SrNi2Ge2O8 (P-3c1)

The starting structure is that of SrAl2Si2O8 (P-3c1), with Al replaced by Ni, and Si replaced by Ge.

VASP relaxed the atoms and the lattice in PBE+U, with PBE PAW potentials (O, Ni_pv, Ge_d, Sr_sv), a 520 eV cutoff, Gaussian smearing of 0.05 eV, U = 6.2 eV on Ni d and 5×5×2 k-points along the computed cell's own vectors. r2SCAN was run once at that geometry, with no U, from the same starting spins. The spins are collinear and spin–orbit coupling is left out, so no moment has an orbital part. An atom's moment is the part within a sphere round it, so the atoms' moments needn't add up to the cell's. In a test, such moments on V to Ni lay typically 0.2 to 0.4 μB from measured ordered moments. In a test, a search of spin orders like the one below ended with antiparallel spins for three in four known antiferromagnets, and with parallel ones for seven in eight ferromagnets.

Computing times, on virtual CPUs of a shared server
Method | k-points | Work | Runs | Total CPU time
PBE+U (VASP) | 5×5×2 | 1 cell of 26 atoms, relaxed | 14 | 8.6 h
r2SCAN (VASP) | 5×5×2 | 1 cell of 26 atoms, fixed geometry | 1 | 67 min
A total includes any relaxation, mostly from another method's geometry, and further runs for band edges, spin states, other properties or references, whose cells and meshes can differ.

The PBE+U formation energy is against the pure elements, each relaxed by the same method but with no U on Ni. It includes the fitted corrections of Wang et al. (2021) that the Materials Project uses: −0.687 eV for each O and −2.541 eV for each Ni. In a test on known compounds, such values lay typically 0.05 eV per atom from measured enthalpies, and over 0.18 in one case of ten. It doesn't show whether the crystal is stable against other compounds.

The crystal is trigonal (P-3c1). Its 26-atom cell in fractional coordinates:
a, b, c = 5.425, 5.425, 15.925 Å; α, β, γ = 90°, 90°, 120°
O 0.3333 0.6667 0.7462
O 0.6667 0.3333 0.7538
O 0.6667 0.3333 0.2538
O 0.3333 0.6667 0.2462
O 0.9925 0.6154 0.9035
O 0.3846 0.3772 0.9035
O 0.6228 0.0075 0.9035
O 0.0075 0.3846 0.0965
O 0.6154 0.6228 0.0965
O 0.3772 0.9925 0.0965
O 0.9925 0.3772 0.4035
O 0.6228 0.6154 0.4035
O 0.3846 0.0075 0.4035
O 0.0075 0.6228 0.5965
O 0.3772 0.3846 0.5965
O 0.6154 0.9925 0.5965
Ni 0.3333 0.6667 0.8575
Ni 0.6667 0.3333 0.1425
Ni 0.3333 0.6667 0.3575
Ni 0.6667 0.3333 0.6425
Ge 0.6667 0.3333 0.8628
Ge 0.3333 0.6667 0.1372
Ge 0.6667 0.3333 0.3628
Ge 0.3333 0.6667 0.6372
Sr 0 0 0
Sr 0 0 0.5

Spin moments in μB, in the same order of atoms:
PBE+U: 0.20 −0.20 −0.20 0.20 0.14 0.14 0.14 −0.14 −0.14 −0.14 0.14 0.14 0.14 −0.14 −0.14 −0.14 2.12 −2.12 2.12 −2.12 −0.01 0.01 −0.01 0.01 0.00 0.00
r2SCAN: 0.23 −0.23 −0.23 0.23 0.17 0.17 0.17 −0.17 −0.17 −0.17 0.17 0.17 0.17 −0.17 −0.17 −0.17 1.98 −1.98 1.98 −1.98 −0.02 0.02 −0.02 0.02 0.00 0.00

Property | Method and value
Net spin moment of the 26-atom cell | PBE+U gives 0.00 μB, r2SCAN gives 0.00 μB
Formation energy | PBE+U gives −1.815 eV/atom
Volume | PBE+U gives 15.61 Å³ per atom

In PBE+U the state given has antiparallel spins that cancel, and a gap at the computed k-points. Its spins started with sizes of 1 μB on Ni. The crystal was first relaxed from a start with parallel spins, and two other patterns of signs were then tried at that geometry. The lower lay 7 meV per atom of Ni below the first state, so it was relaxed in its turn and is the one given. The first had parallel spins, with a net moment of 12.00 μB for this cell. So small a difference leaves the true order open. The relaxation kept the symmetry of the atoms and their starting spins. Any distortions of under 0.02 Å were then averaged out.